Relaxed structures: AlB3N4

In AlB3N4, every Al atom was replaced by Ga or In. Each began in the structure of AlB3N4, and the atoms and the lattice relaxed within its symmetry.

AlB3N4 (C2/m), unstable to distortion according to a learned potential, relaxed in r2SCAN+D3(BJ) (VASP):
{"group": "C2/m", "cell": {"a": 26.991, "b": 2.59, "c": 4.447, "beta": 92.35}, "sites": [["Al", "4i", 0.0447, 0.5, 0.4302], ["B", "4i", 0.0663, 0, 0.9578], ["B", "4i", 0.1881, 0.5, 0.232], ["B", "4i", 0.1886, 0, 0.7334], ["N", "4i", 0.0363, 0, 0.6875], ["N", "4i", 0.0787, 0.5, 0.1024], ["N", "4i", 0.1879, 0.5, 0.5666], ["N", "4i", 0.189, 0, 0.0664]]}

AlB3N4 (C2/m), unstable to distortion according to a learned potential, relaxed in rev-vdW-DF2 (VASP):
{"group": "C2/m", "cell": {"a": 26.954, "b": 2.603, "c": 4.468, "beta": 92.5}, "sites": [["Al", "4i", 0.045, 0.5, 0.4298], ["B", "4i", 0.0669, 0, 0.9582], ["B", "4i", 0.1885, 0.5, 0.2318], ["B", "4i", 0.189, 0, 0.7332], ["N", "4i", 0.0365, 0, 0.6886], ["N", "4i", 0.0794, 0.5, 0.1024], ["N", "4i", 0.1883, 0.5, 0.5664], ["N", "4i", 0.1894, 0, 0.0662]]}

GaB3N4 (C2/m), unstable to distortion according to a learned potential, relaxed in rev-vdW-DF2 (VASP):
{"group": "C2/m", "cell": {"a": 27.239, "b": 2.628, "c": 4.501, "beta": 94.3}, "sites": [["B", "4i", 0.0685, 0, 0.0608], ["B", "4i", 0.19, 0.5, 0.8902], ["B", "4i", 0.1905, 0, 0.3887], ["Ga", "4i", 0.0549, 0.5, 0.5603], ["N", "4i", 0.0383, 0, 0.3033], ["N", "4i", 0.0823, 0.5, 0.935], ["N", "4i", 0.1897, 0.5, 0.5551], ["N", "4i", 0.1909, 0, 0.0563]]}

InB3N4 (C2/m), unstable to distortion according to a learned potential, relaxed in r2SCAN+D3(BJ) (VASP):
{"group": "C2/m", "cell": {"a": 29.026, "b": 2.624, "c": 4.408, "beta": 95.16}, "sites": [["B", "4i", 0.0759, 0, 0.9285], ["B", "4i", 0.1921, 0.5, 0.2041], ["B", "4i", 0.1928, 0, 0.705], ["In", "4i", 0.038, 0.5, 0.3403], ["N", "4i", 0.0335, 0, 0.7184], ["N", "4i", 0.0926, 0.5, 0.057], ["N", "4i", 0.1923, 0.5, 0.5394], ["N", "4i", 0.1928, 0, 0.0391]]}

InB3N4 (C2/m), unstable to distortion according to a learned potential, relaxed in rev-vdW-DF2 (VASP):
{"group": "C2/m", "cell": {"a": 29.045, "b": 2.63, "c": 4.426, "beta": 95.56}, "sites": [["B", "4i", 0.0773, 0, 0.9279], ["B", "4i", 0.1925, 0.5, 0.1985], ["B", "4i", 0.1933, 0, 0.6992], ["In", "4i", 0.0378, 0.5, 0.3341], ["N", "4i", 0.0344, 0, 0.7169], ["N", "4i", 0.094, 0.5, 0.0565], ["N", "4i", 0.1929, 0.5, 0.5338], ["N", "4i", 0.1933, 0, 0.0333]]}
